Monoclinic Na2Cr2B2O7 from first principles

The starting structure is that of Na2Al2B2O7 (P21/m), with Al replaced by Cr.

Method
VASP relaxed the atoms and the lattice in PBE+U, with PBE PAW potentials (B, O, Na_pv, Cr_pv), a 520 eV cutoff, Gaussian smearing of 0.05 eV, U = 3.7 eV on Cr d and 6×2×6 k-points along the computed cell's own vectors. r2SCAN was run once at that geometry, with no U, from the same starting spins. Its potential for Cr has the 3p shell in the core. The spins are collinear and spin–orbit coupling is left out, so no moment has an orbital part. An atom's moment is the part within a sphere round it, so the atoms' moments needn't add up to the cell's. In a test, such moments on V to Ni lay typically 0.2 to 0.4 μB from measured ordered moments. In a test, a search of spin orders like the one below ended with antiparallel spins for three in four known antiferromagnets, and with parallel ones for seven in eight ferromagnets.

Computing times, on virtual CPUs of a shared server
Method | k-points | Work | Runs | Total CPU time
PBE+U (VASP) | 6×2×6 | 1 cell of 26 atoms, relaxed | 15 | 16 h
r2SCAN (VASP) | 6×2×6 | 1 cell of 26 atoms, fixed geometry | 1 | 1.9 h
A total includes any relaxation, mostly from another method's geometry, and further runs for band edges, spin states, other properties or references, whose cells and meshes can differ.

The atoms moved far, or the cell changed much in shape, as it relaxed. So its bonds may not be those of the starting structure. The PBE+U formation energy is against the pure elements, each relaxed by the same method but with no U on Cr. It includes the fitted corrections of Wang et al. (2021) that the Materials Project uses: −0.687 eV for each O and −1.999 eV for each Cr. In a test on known compounds, such values lay typically 0.05 eV per atom from measured enthalpies, and over 0.18 in one case of ten. It doesn't show whether the crystal is stable against other compounds.

Structure
The crystal is monoclinic (P21/m). Its 26-atom cell in POSCAR format:
Na2Cr2B2O7
1.0
4.9951 0 -0.4059
0 12.8877 0
-2.8049 0 4.8628
B O Na Cr
4 14 4 4
Direct
0.3766 0.6015 0.8229
0.6234 0.1015 0.1771
0.6234 0.3985 0.1771
0.3766 0.8985 0.8229
0.506 0.75 0.4345
0.494 0.25 0.5655
0.5976 0.4454 0.3877
0.339 0.3807 0.9089
0.9204 0.377 0.2249
0.4024 0.9454 0.6123
0.661 0.8807 0.0911
0.0796 0.877 0.7751
0.4024 0.5546 0.6123
0.661 0.6193 0.0911
0.0796 0.623 0.7751
0.5976 0.0546 0.3877
0.339 0.1193 0.9089
0.9204 0.123 0.2249
0 0.5 0
0 0 0
0.9471 0.75 0.0222
0.0529 0.25 0.9778
0.3648 0.1124 0.57
0.6352 0.6124 0.43
0.6352 0.8876 0.43
0.3648 0.3876 0.57

Spin moments in μB, in the same order of atoms:
PBE+U: 0.02 0.02 0.02 0.02 −0.06 −0.06 −0.01 −0.01 −0.03 −0.01 −0.01 −0.03 −0.01 −0.01 −0.03 −0.01 −0.01 −0.03 0.00 0.00 0.00 0.00 2.96 2.96 2.96 2.96
r2SCAN: 0.02 0.02 0.02 0.02 −0.03 −0.03 0.00 0.00 −0.01 0.00 0.00 −0.01 0.00 0.00 −0.01 0.00 0.00 −0.01 0.00 0.00 0.00 0.00 2.89 2.89 2.89 2.89

Results
Net spin moment of the 26-atom cell: PBE+U gives 12.00 μB, r2SCAN gives 12.01 μB
Formation energy: PBE+U gives −2.358 eV/atom
Volume: PBE+U gives 11.48 Å³ per atom

In PBE+U the state given has parallel spins, and a gap at the computed k-points. Its spins started with sizes of 4 μB on Cr. The crystal was first relaxed from a start with parallel spins, and two other patterns of signs were then tried at that geometry. The first state is the one given. The nearest other had antiparallel spins that cancel, and lay 28 meV per atom of Cr above it. An order that wasn't tried may lie lower. The relaxation kept the symmetry of the atoms and their starting spins. Any distortions of under 0.02 Å were then averaged out.